GdGa2AlO6 (Cm)

This crystal was built from InGa2AlO6 (Cm; itself made from Ga2O3 by substitution) by replacing In by Gd.

The geometry is from PBE (VASP, 520 eV cutoff) under symmetry constraints. Values from the machine-learned potential MACE-MPA-0 follow a separate relaxation.

Computing times, on virtual CPUs of a shared server
Method | k-points | One run
PBE (VASP) | 8×5×8 | 4.7 min on 16 CPUs
MACE-MPA-0 | n/a | under 1 s on 1 CPU
One run is the wall time to compute the 10-atom cell from scratch, at fixed geometry with those k-points, plus any analysis of its bands, orbitals and charges, which differs between methods.

PBE: Without U the 4f levels lie too near the Fermi level. The spins were started parallel, and another order may lie lower.

Property | PBE | MACE-MPA-0
Band gap (eV) | 2.49 | n/a
Formation energy (eV/atom) | −2.439 | −2.602
Spin moment per atom (μB) | 0.70 | n/a
Volume per atom (Å³) | 12.11 | 12.05
Bulk modulus (GPa) | n/a | 123
Harmonic-mean electron mass (m_e) | 0.305 | n/a

In PBE the valence edge is mainly O p and Gd f; the conduction edge is mainly Ga s and O s.

At 0 K, MACE-MPA-0 finds no imaginary vibration in a supercell of 20 atoms.

Monoclinic, Cm (No. 8), with a = 12.596 Å, b = 3.221 Å, c = 6.084 Å, β = 101.2°
O 2a (0.5307, 0, 0.777), 2a (0.4913, 0, 0.275), 2a (0.8089, 0, 0.385), 2a (0.1629, 0, 0.546), 2a (0.1473, 0, 0.130), 2a (0.8358, 0, 0.905)
Al 2a (0.6494, 0, 0.313)
Ga 2a (0.9120, 0, 0.194), 2a (0.1090, 0, 0.817)
Gd 2a (0.3527, 0, 0.659)

Gd has 6 O at 2.22 to 2.36 Å; Al has 6 O at 1.95 to 2.13 Å; Ga has 4 O at 1.84 to 1.91 Å.